Relaxed structures: Sn2OF5

In Sn2OF5, every Sn atom was replaced by Ge or Pb. Each began in the structure of Sn2OF5, and the atoms and the lattice relaxed within its symmetry.

Sn2OF5 (C2/m), relaxed in PBEsol (VASP):
{"group": "C2/m", "cell": {"a": 9.214, "b": 6.705, "c": 8.331, "beta": 116.57}, "sites": [["F", "4i", 0.1032, 0.5, 0.7632], ["F", "4i", 0.2049, 0, 0.8547], ["F", "4i", 0.2236, 0.5, 0.4995], ["F", "8j", 0.0845, 0.21, 0.1963], ["O", "4h", 0, 0.1945, 0.5], ["Sn", "2b", 0, 0.5, 0], ["Sn", "2d", 0, 0.5, 0.5], ["Sn", "4i", 0.026, 0, 0.3218]]}

Sn2OF5 (C2/m), relaxed in LDA (SIESTA):
{"group": "C2/m", "cell": {"a": 9.008, "b": 6.647, "c": 8.112, "beta": 115.94}, "sites": [["F", "4i", 0.1085, 0.5, 0.7698], ["F", "4i", 0.1994, 0, 0.8724], ["F", "4i", 0.2209, 0.5, 0.4835], ["F", "8j", 0.1034, 0.2133, 0.2009], ["O", "4h", 0, 0.194, 0.5], ["Sn", "2b", 0, 0.5, 0], ["Sn", "2d", 0, 0.5, 0.5], ["Sn", "4i", 0.03, 0, 0.3177]]}

Ge2OF5 (C2/m), relaxed in PBEsol (VASP):
{"group": "C2/m", "cell": {"a": 8.544, "b": 6.23, "c": 7.715, "beta": 116.58}, "sites": [["F", "4i", 0.1082, 0.5, 0.7568], ["F", "4i", 0.2012, 0, 0.8491], ["F", "4i", 0.218, 0.5, 0.4936], ["F", "8j", 0.0811, 0.2031, 0.1994], ["Ge", "2b", 0, 0.5, 0], ["Ge", "2d", 0, 0.5, 0.5], ["Ge", "4i", 0.0253, 0, 0.3254], ["O", "4h", 0, 0.1934, 0.5]]}

Ge2OF5 (C2/m), relaxed in LDA (SIESTA):
{"group": "C2/m", "cell": {"a": 8.405, "b": 6.17, "c": 7.505, "beta": 115.34}, "sites": [["F", "4i", 0.1096, 0.5, 0.763], ["F", "4i", 0.1919, 0, 0.8616], ["F", "4i", 0.2162, 0.5, 0.4832], ["F", "8j", 0.099, 0.206, 0.2016], ["Ge", "2b", 0, 0.5, 0], ["Ge", "2d", 0, 0.5, 0.5], ["Ge", "4i", 0.0304, 0, 0.3217], ["O", "4h", 0, 0.1939, 0.5]]}

Pb2OF5 (C2/m), relaxed in PBEsol (VASP):
{"group": "C2/m", "cell": {"a": 9.576, "b": 6.978, "c": 8.583, "beta": 116.69}, "sites": [["F", "4i", 0.1, 0.5, 0.7694], ["F", "4i", 0.2123, 0, 0.8629], ["F", "4i", 0.2257, 0.5, 0.4986], ["F", "8j", 0.0838, 0.2122, 0.1896], ["O", "4h", 0, 0.1944, 0.5], ["Pb", "2b", 0, 0.5, 0], ["Pb", "2d", 0, 0.5, 0.5], ["Pb", "4i", 0.023, 0, 0.3156]]}

Pb2OF5 (C2/m), relaxed in LDA (SIESTA):
{"group": "C2/m", "cell": {"a": 9.3, "b": 6.916, "c": 8.348, "beta": 115.99}, "sites": [["F", "4i", 0.1081, 0.5, 0.7773], ["F", "4i", 0.2074, 0, 0.8842], ["F", "4i", 0.2232, 0.5, 0.4779], ["F", "8j", 0.1061, 0.2165, 0.1943], ["O", "4h", 0, 0.1937, 0.5], ["Pb", "2b", 0, 0.5, 0], ["Pb", "2d", 0, 0.5, 0.5], ["Pb", "4i", 0.0277, 0, 0.3103]]}

Pb2OF5 (C2/m), held on the lattice of Sn2OF5, relaxed in PBEsol (VASP):
{"group": "C2/m", "cell": {"a": 9.214, "b": 6.705, "c": 8.331, "beta": 116.57}, "sites": [["F", "4i", 0.1067, 0.5, 0.7771], ["F", "4i", 0.2043, 0, 0.8868], ["F", "4i", 0.2225, 0.5, 0.4758], ["F", "8j", 0.1118, 0.2144, 0.1957], ["O", "4h", 0, 0.1932, 0.5], ["Pb", "2b", 0, 0.5, 0], ["Pb", "2d", 0, 0.5, 0.5], ["Pb", "4i", 0.0293, 0, 0.3117]]}

Pb2OF5 (C2/m), held on the lattice of Sn2OF5, relaxed in LDA (SIESTA):
{"group": "C2/m", "cell": {"a": 9.009, "b": 6.647, "c": 8.11, "beta": 115.94}, "sites": [["F", "4i", 0.1124, 0.5, 0.7831], ["F", "4i", 0.1994, 0, 0.9027], ["F", "4i", 0.2209, 0.5, 0.4609], ["F", "8j", 0.1295, 0.2178, 0.1973], ["O", "4h", 0, 0.1919, 0.5], ["Pb", "2b", 0, 0.5, 0], ["Pb", "2d", 0, 0.5, 0.5], ["Pb", "4i", 0.0338, 0, 0.3064]]}
